Relaxed structures: K2Li2SSe

In K2Li2SSe, every K atom was replaced by Rb or Cs. Each began in the structure of K2Li2SSe, and the atoms and the lattice relaxed within its symmetry.

K2Li2SSe (P4mm), relaxed in optB88-vdW (VASP):
{"group": "P4mm", "cell": {"a": 4.392, "c": 7.091}, "sites": [["K", "1a", 0, 0, 0.0008], ["K", "1b", 0.5, 0.5, 0.3154], ["Li", "2c", 0, 0.5, 0.671], ["S", "1b", 0.5, 0.5, 0.8545], ["Se", "1a", 0, 0, 0.4698]]}

K2Li2SSe (P4mm), relaxed in CAM-B3LYP (VASP):
{"group": "P4mm", "cell": {"a": 4.416, "c": 7.023}, "sites": [["K", "1a", 0, 0, 0.9974], ["K", "1b", 0.5, 0.5, 0.3192], ["Li", "2c", 0, 0.5, 0.671], ["S", "1b", 0.5, 0.5, 0.8514], ["Se", "1a", 0, 0, 0.4728]]}

K2Li2SSe (P4mm), relaxed in BLYP (SIESTA):
{"group": "P4mm", "cell": {"a": 4.489, "c": 7.286}, "sites": [["K", "1a", 0, 0, 0.9983], ["K", "1b", 0.5, 0.5, 0.3201], ["Li", "2c", 0, 0.5, 0.6703], ["S", "1b", 0.5, 0.5, 0.8537], ["Se", "1a", 0, 0, 0.4701]]}

Rb2Li2SSe (P4mm), relaxed in PBEsol (Quantum ESPRESSO):
{"group": "P4mm", "cell": {"a": 4.458, "c": 7.317}, "sites": [["Li", "2c", 0, 0.5, 0.6704], ["Rb", "1a", 0, 0, 0.9988], ["Rb", "1b", 0.5, 0.5, 0.3188], ["S", "1b", 0.5, 0.5, 0.8414], ["Se", "1a", 0, 0, 0.4829]]}

Rb2Li2SSe (P4mm), relaxed in optB88-vdW (VASP):
{"group": "P4mm", "cell": {"a": 4.495, "c": 7.369}, "sites": [["Li", "2c", 0, 0.5, 0.6706], ["Rb", "1a", 0, 0, 0.002], ["Rb", "1b", 0.5, 0.5, 0.3146], ["S", "1b", 0.5, 0.5, 0.8427], ["Se", "1a", 0, 0, 0.4822]]}

Rb2Li2SSe (P4mm), relaxed in CAM-B3LYP (VASP):
{"group": "P4mm", "cell": {"a": 4.528, "c": 7.337}, "sites": [["Li", "2c", 0, 0.5, 0.6698], ["Rb", "1a", 0, 0, 0.9979], ["Rb", "1b", 0.5, 0.5, 0.32], ["S", "1b", 0.5, 0.5, 0.8398], ["Se", "1a", 0, 0, 0.4854]]}

Rb2Li2SSe (P4mm), relaxed in HSE06 (VASP):
{"group": "P4mm", "cell": {"a": 4.512, "c": 7.42}, "sites": [["Li", "2c", 0, 0.5, 0.6699], ["Rb", "1a", 0, 0, 0.9967], ["Rb", "1b", 0.5, 0.5, 0.3218], ["S", "1b", 0.5, 0.5, 0.8391], ["Se", "1a", 0, 0, 0.4853]]}

Rb2Li2SSe (P4mm), relaxed in BLYP (SIESTA):
{"group": "P4mm", "cell": {"a": 4.605, "c": 7.62}, "sites": [["Li", "2c", 0, 0.5, 0.6699], ["Rb", "1a", 0, 0, 0.9956], ["Rb", "1b", 0.5, 0.5, 0.3228], ["S", "1b", 0.5, 0.5, 0.8417], ["Se", "1a", 0, 0, 0.4829]]}

Cs2Li2SSe (P4mm), relaxed in optB88-vdW (VASP):
{"group": "P4mm", "cell": {"a": 4.563, "c": 7.843}, "sites": [["Cs", "1a", 0, 0, 0.0033], ["Cs", "1b", 0.5, 0.5, 0.3136], ["Li", "2c", 0, 0.5, 0.6701], ["S", "1b", 0.5, 0.5, 0.8283], ["Se", "1a", 0, 0, 0.4973]]}

Cs2Li2SSe (P4mm), relaxed in CAM-B3LYP (VASP):
{"group": "P4mm", "cell": {"a": 4.607, "c": 7.944}, "sites": [["Cs", "1a", 0, 0, 0.9959], ["Cs", "1b", 0.5, 0.5, 0.3221], ["Li", "2c", 0, 0.5, 0.6694], ["S", "1b", 0.5, 0.5, 0.8238], ["Se", "1a", 0, 0, 0.5021]]}

Cs2Li2SSe (P4mm), relaxed in HSE06 (VASP):
{"group": "P4mm", "cell": {"a": 4.575, "c": 7.931}, "sites": [["Cs", "1a", 0, 0, 0.9954], ["Cs", "1b", 0.5, 0.5, 0.323], ["Li", "2c", 0, 0.5, 0.6697], ["S", "1b", 0.5, 0.5, 0.8241], ["Se", "1a", 0, 0, 0.5009]]}

Cs2Li2SSe (P4mm), relaxed in BLYP (SIESTA):
{"group": "P4mm", "cell": {"a": 4.682, "c": 8.19}, "sites": [["Cs", "1a", 0, 0, 0.9917], ["Cs", "1b", 0.5, 0.5, 0.3269], ["Li", "2c", 0, 0.5, 0.6693], ["S", "1b", 0.5, 0.5, 0.826], ["Se", "1a", 0, 0, 0.4994]]}

Rb2Li2SSe (P4mm), held on the lattice of K2Li2SSe, relaxed in PBEsol (Quantum ESPRESSO):
{"group": "P4mm", "cell": {"a": 4.358, "c": 7.05}, "sites": [["Li", "2c", 0, 0.5, 0.6709], ["Rb", "1a", 0, 0, 0.0034], ["Rb", "1b", 0.5, 0.5, 0.3129], ["S", "1b", 0.5, 0.5, 0.8431], ["Se", "1a", 0, 0, 0.4815]]}

Rb2Li2SSe (P4mm), held on the lattice of K2Li2SSe, relaxed in optB88-vdW (VASP):
{"group": "P4mm", "cell": {"a": 4.392, "c": 7.091}, "sites": [["Li", "2c", 0, 0.5, 0.671], ["Rb", "1a", 0, 0, 0.0054], ["Rb", "1b", 0.5, 0.5, 0.3104], ["S", "1b", 0.5, 0.5, 0.8436], ["Se", "1a", 0, 0, 0.4813]]}

Rb2Li2SSe (P4mm), held on the lattice of K2Li2SSe, relaxed in r2SCAN (VASP):
{"group": "P4mm", "cell": {"a": 4.4, "c": 7.092}, "sites": [["Li", "2c", 0, 0.5, 0.6706], ["Rb", "1a", 0, 0, 0.0047], ["Rb", "1b", 0.5, 0.5, 0.3117], ["S", "1b", 0.5, 0.5, 0.8417], ["Se", "1a", 0, 0, 0.4834]]}

Rb2Li2SSe (P4mm), held on the lattice of K2Li2SSe, relaxed in CAM-B3LYP (VASP):
{"group": "P4mm", "cell": {"a": 4.417, "c": 7.023}, "sites": [["Li", "2c", 0, 0.5, 0.6708], ["Rb", "1a", 0, 0, 0.0023], ["Rb", "1b", 0.5, 0.5, 0.314], ["S", "1b", 0.5, 0.5, 0.841], ["Se", "1a", 0, 0, 0.4838]]}

Rb2Li2SSe (P4mm), held on the lattice of K2Li2SSe, relaxed in HSE06 (VASP):
{"group": "P4mm", "cell": {"a": 4.405, "c": 7.117}, "sites": [["Li", "2c", 0, 0.5, 0.6706], ["Rb", "1a", 0, 0, 0.0023], ["Rb", "1b", 0.5, 0.5, 0.3145], ["S", "1b", 0.5, 0.5, 0.8415], ["Se", "1a", 0, 0, 0.4834]]}

Rb2Li2SSe (P4mm), held on the lattice of K2Li2SSe, relaxed in BLYP (SIESTA):
{"group": "P4mm", "cell": {"a": 4.489, "c": 7.286}, "sites": [["Li", "2c", 0, 0.5, 0.6702], ["Rb", "1a", 0, 0, 0.0015], ["Rb", "1b", 0.5, 0.5, 0.3159], ["S", "1b", 0.5, 0.5, 0.8439], ["Se", "1a", 0, 0, 0.4809]]}
